Cubic C5SiN8 from first principles

C5SiN8 was modelled from Ge5SiN8 (F-43m; itself made from Ge3N4 by substitution) by replacing Ge by Ti, then replacing Ti by C.

The geometry is from PBE (VASP, 520 eV cutoff) under symmetry constraints. Single-point runs followed with r2SCAN (VASP). Values from the machine-learned potential SevenNet-l3i5 follow a separate relaxation.

Computing times, on virtual CPUs of a shared server
Method | k-points | One run
PBE (VASP) | 7×7×7 | 52 s on 1 CPU
r2SCAN (VASP) | 7×7×7 | 3.5 min on 1 CPU
SevenNet-l3i5 | n/a | 2.8 s on 1 CPU
One run is the wall time to compute the 14-atom cell from scratch, at fixed geometry with those k-points, plus any analysis of its bands, orbitals and charges, which differs between methods.

A machine-learned potential finds that this structure, once disturbed, distorts and gains at least 1156 meV per atom. The formation energy's elemental references include diamond-cubic C.

data_C5SiN8
_symmetry_space_group_name_H-M 'F-43m'
_symmetry_Int_Tables_number 216
_cell_length_a 7.06
_cell_length_b 7.06
_cell_length_c 7.06
_cell_angle_alpha 90
_cell_angle_beta 90
_cell_angle_gamma 90
loop_
_atom_site_label
_atom_site_fract_x
_atom_site_fract_y
_atom_site_fract_z
N1 0.1094 0.1094 0.8906
N2 0.1284 0.1284 0.3716
Si1 0.25 0.25 0.75
C1 0.1186 0.1186 0.1186
C2 0 0 0.5

Si has 4 N at 1.72 Å.

At 0 K, SevenNet-l3i5 finds it unstable, with imaginary vibration at the zone centre (down to 609i cm⁻¹). In PBE it is unstable against its elements.

Property | PBE | SevenNet-l3i5 | r2SCAN
Band gap (eV) | 0.31 | n/a | 0.46
Formation energy (eV/atom) | 1.468 | 1.386 | n/a
Volume per atom (Å³) | 6.28 | 6.29 | n/a
Harmonic-mean electron mass (m_e) | 0.454 | n/a | 0.473
Harmonic-mean hole mass (m_e) | 0.46 | n/a | 0.49

In PBE the gap is direct; the valence edge is mainly N p; the conduction edge is mainly N p and C s.